Crystal record: Ni4MnGe3 (I4/mmm)

This crystal was built from NiCu (P4/mmm; itself made from Ni by substitution) by replacing 25% of the Cu by Mn in an ordered pattern, then replacing Cu by Ge.

How was it computed?
Structure relaxed by PBE in the program Quantum ESPRESSO. Relaxed separately: the machine-learned potential SevenNet-0.

Computing times, on virtual CPUs of a shared server
Method | k-points | One run
PBE (Quantum ESPRESSO) | 10×10×10 | 2.8 min on 8 CPUs
SevenNet-0 | n/a | under 1 s on 1 CPU
One run is the wall time to compute the 8-atom cell from scratch, at fixed geometry with those k-points, plus any analysis of its bands, orbitals and charges, which differs between methods.

The cell's proportions changed by 50% as it relaxed. The properties listed below are for a state without spin. A further run found that under PBEsol, which tends to favour moments less than PBE does, a magnetic state lies lower, so the missing moment very likely comes from the set-up. The formation energy's elemental references include antiferromagnetic fcc Mn. The density of states is a broadened average over interpolated bands, and can be 20% or more from the value at the Fermi level itself.

Where are the atoms?
The crystal is tetragonal (I4/mmm). Its primitive cell in extended XYZ format, in Å:
8
Lattice="-6.0003 0 0 0 -6.0003 0 -3.0001 3.0001 2.7324" pbc="T T T"
Ni 0 0 0
Ni 0 -3 0
Ni -3 0 0
Ni -3 -3 0
Mn -1.5 1.5 1.366
Ge -1.5 -1.5 1.366
Ge -4.5 1.5 1.366
Ge -4.5 -1.5 1.366

What is known of its stability?
At 0 K, SevenNet-0 finds it unstable against strain.

What does the calculation predict?
Property | Method and value
Formation energy (eV/atom) | PBE gives 0.010, SevenNet-0 gives −0.117
Volume per atom (Å³) | PBE gives 12.30, SevenNet-0 gives 12.37
Density of states at E_F (states/eV per atom) | PBE gives 1.17

It has no band gap in PBE, and the states at the Fermi level are mainly Mn d and Ni d.